Orthorhombic Ca2ThTe3S from first principles

This crystal was derived from Ca2ThTe4 (Cmmm) by replacing 25% of the Te by S in an ordered pattern.

Method
Our DFT code relaxed the cell in r2SCAN, with our DFT code's soft PAW datasets, plane waves to 500 eV, Gaussian smearing of 0.02 eV. That geometry also served for the hybrid HSE06 (VASP). A copy was also relaxed with PBEsol (our DFT code).

Computing times, on virtual CPUs of a shared AMD EPYC server
Method | k-points | One run
r2SCAN (our DFT code) | 4×4×6 | 88 s on 1 CPU
PBEsol (our DFT code) | 4×4×6 | 59 s on 1 CPU
r2SCAN+D3(BJ)-ATM (our DFT code) | 4×4×6 | 47 s on 1 CPU
HLE17 (VASP) | 4×4×6 | not given
HSE06 (VASP) | 2×2×3 | not given
One run is the wall time to compute the 7-atom cell from scratch, at fixed geometry with those k-points, plus any analysis of its bands, orbitals and charges, which differs between methods.

Spin-orbit coupling is left out of the properties listed below, though the crystal holds Te and Th. The formation energy's elemental references include the S8 molecule.

Properties
Property | Method and value
Band gap (eV) | r2SCAN gives 1.68, HSE06 gives 1.95, PBEsol gives 1.16
Formation energy (eV/atom) | r2SCAN gives −1.853, PBEsol gives −1.562
Volume per atom (Å³) | r2SCAN gives 34.87, PBEsol gives 33.26
Mean static permittivity | r2SCAN gives 12.0, PBEsol gives 13.3
Bulk modulus (GPa) | PBEsol gives 31
Harmonic-mean electron mass (m_e) | r2SCAN gives 0.541, PBEsol gives 0.478

In r2SCAN the gap is indirect; the valence edge is mainly Te p; the conduction edge is mainly Th d and Ca d.

Stability
At 0 K, r2SCAN finds no imaginary vibration at the zone centre. Its r2SCAN energy of mixing from Ca2ThTe4 and Ca2ThS4 in the Cmmm structure is +5 meV/atom.

Structure
The crystal is orthorhombic (Amm2). Its primitive cell in extended XYZ format, in Å:
7
Lattice="4.5473 -6.0334 0 4.5473 6.0334 0 0 0 4.4489" pbc="T T T"
Ca 2.186 2.844 0
Ca 2.186 -2.844 0
S 2.774 0 0
Te 6.72 0 0
Te 4.463 -3.143 2.224
Te 4.463 3.143 2.224
Th 4.492 0 2.224

Ca has 1 S at 2.90 and 5 Te at 3.18 to 3.20 Å; Th has 2 S at 2.81 and 4 Te at 3.14 to 3.15 Å.